Sc2V2AsP3O16 (Cm)

Sc2V2AsP3O16 was modelled from ScVP2O8 (C2/m) by replacing 25% of the P by As in an ordered pattern.

Method
We optimised the atoms and lattice with plane-wave r2SCAN in VASP, keeping the symmetry. We then ran G0W0@r2SCAN (VASP) on the result.

Computing times, on virtual CPUs of a shared Intel Xeon server
Method | k-points | One run
r2SCAN (VASP) | 4×3×4 | 5 min on 16 CPUs
HSE06 (VASP) | 2×2×2 | 15 min on 16 CPUs
G0W0@r2SCAN (VASP) | 2×2×2 | 41 min on 16 CPUs
One run is the wall time to compute the 24-atom cell from scratch, at fixed geometry with those k-points, plus any analysis of its bands, orbitals and charges, which differs between methods.

The G0W0@r2SCAN gap is rough, as its basis and k-mesh aren't fully converged. The formation energy's elemental references include orthorhombic P. The spins were started parallel, and another order may lie lower.

Structure
The crystal is monoclinic (Cm). Its primitive cell in extended XYZ format, in Å:
24
Lattice="0 5.3373 0 -7.951 0 0.0061 3.9009 -2.6687 6.4816" pbc="T T T"
O 1.808 0 3.413
O -2.077 2.669 3.554
O -1.991 0 2.931
O -5.901 2.669 2.918
O 1.872 0 6.233
O -1.997 2.669 6.105
O -1.974 0 0.403
O -6.042 2.669 0.395
O -3.725 4.06 1.661
O 0.238 1.394 1.706
O -4.21 1.38 4.811
O -0.327 -1.382 4.793
O -4.21 -1.38 4.811
O -0.327 1.382 4.793
O -3.725 1.277 1.661
O 0.238 3.943 1.706
As 2.732 0 4.809
P -1.219 2.669 4.808
P -2.821 0 1.654
P -6.81 2.669 1.7
Sc -7.903 0 0.045
Sc -4.041 2.669 0.008
V -0.089 0 3.234
V -3.977 2.669 3.223

Properties
Property | Method and value
Band gap (eV) | r2SCAN gives 0.99, G0W0@r2SCAN gives 3.12
Formation energy (eV/atom) | r2SCAN gives −2.700
Spin moment per atom (μB) | r2SCAN gives 0.17
Volume per atom (Å³) | r2SCAN gives 11.47

In r2SCAN the valence edge is mainly V d; the conduction edge is mainly V d. PBEsol in the program Quantum ESPRESSO disagrees on the band gap, giving 0.07 eV. PBEsol+DMFT in the program w2dynamics has no result, as it moved more charge than its fixed density allows.

Stability
At 0 K, the machine-learned potential PET-OMat-S finds no imaginary vibration in a supercell of 48 atoms. Its r2SCAN energy of mixing from ScVP2O8 and ScVAs2O8 in the C2/m structure is +6 meV/atom.